Relaxed structures: RhNiAl2

In RhNiAl2, every Al atom was replaced by Ti or Ag. Each began in the structure of RhNiAl2, and the atoms and the lattice relaxed within its symmetry.

RhNiTi2 (P4/mmm), held on the lattice of RhNiAl2, relaxed in PBEsol (VASP):
{"group": "P4/mmm", "cell": {"a": 2.929, "c": 5.815}, "sites": [["Ni", "1d", 0.5, 0.5, 0.5], ["Rh", "1c", 0.5, 0.5, 0], ["Ti", "2g", 0, 0, 0.2629]]}
